Relaxed structures: BeBr2

In BeBr2, every Br atom was replaced by Cl or I. Each began in the structure of BeBr2, and the atoms and the lattice relaxed within its symmetry.

BeBr2 (Ibam), relaxed in rev-vdW-DF2 (Quantum ESPRESSO):
{"group": "Ibam", "cell": {"a": 5.498, "b": 10.39, "c": 5.551}, "sites": [["Be", "4a", 0, 0, 0.25], ["Br", "8j", 0.2191, 0.1163, 0]]}

BeBr2 (Ibam), relaxed in r2SCAN+D4 (VASP):
{"group": "Ibam", "cell": {"a": 5.56, "b": 10.466, "c": 5.535}, "sites": [["Be", "4a", 0, 0, 0.25], ["Br", "8j", 0.2156, 0.1149, 0]]}

BeCl2 (Ibam), relaxed in rev-vdW-DF2 (Quantum ESPRESSO):
{"group": "Ibam", "cell": {"a": 5.157, "b": 9.72, "c": 5.232}, "sites": [["Be", "4a", 0, 0, 0.25], ["Cl", "8j", 0.2136, 0.1136, 0]]}

BeCl2 (Ibam), relaxed in r2SCAN+D4 (VASP):
{"group": "Ibam", "cell": {"a": 5.199, "b": 9.763, "c": 5.21}, "sites": [["Be", "4a", 0, 0, 0.25], ["Cl", "8j", 0.211, 0.1126, 0]]}

BeI2 (Ibam), relaxed in rev-vdW-DF2 (Quantum ESPRESSO):
{"group": "Ibam", "cell": {"a": 5.981, "b": 11.325, "c": 6.038}, "sites": [["Be", "4a", 0, 0, 0.25], ["I", "8j", 0.2246, 0.1188, 0]]}

BeI2 (Ibam), relaxed in r2SCAN+D4 (VASP):
{"group": "Ibam", "cell": {"a": 6.089, "b": 11.457, "c": 6.044}, "sites": [["Be", "4a", 0, 0, 0.25], ["I", "8j", 0.2197, 0.117, 0]]}

BeCl2 (Ibam), held on the lattice of BeBr2, relaxed in r2SCAN+D4 (VASP):
{"group": "Ibam", "cell": {"a": 5.56, "b": 10.467, "c": 5.537}, "sites": [["Be", "4a", 0, 0, 0.25], ["Cl", "8j", 0.1928, 0.103, 0]]}
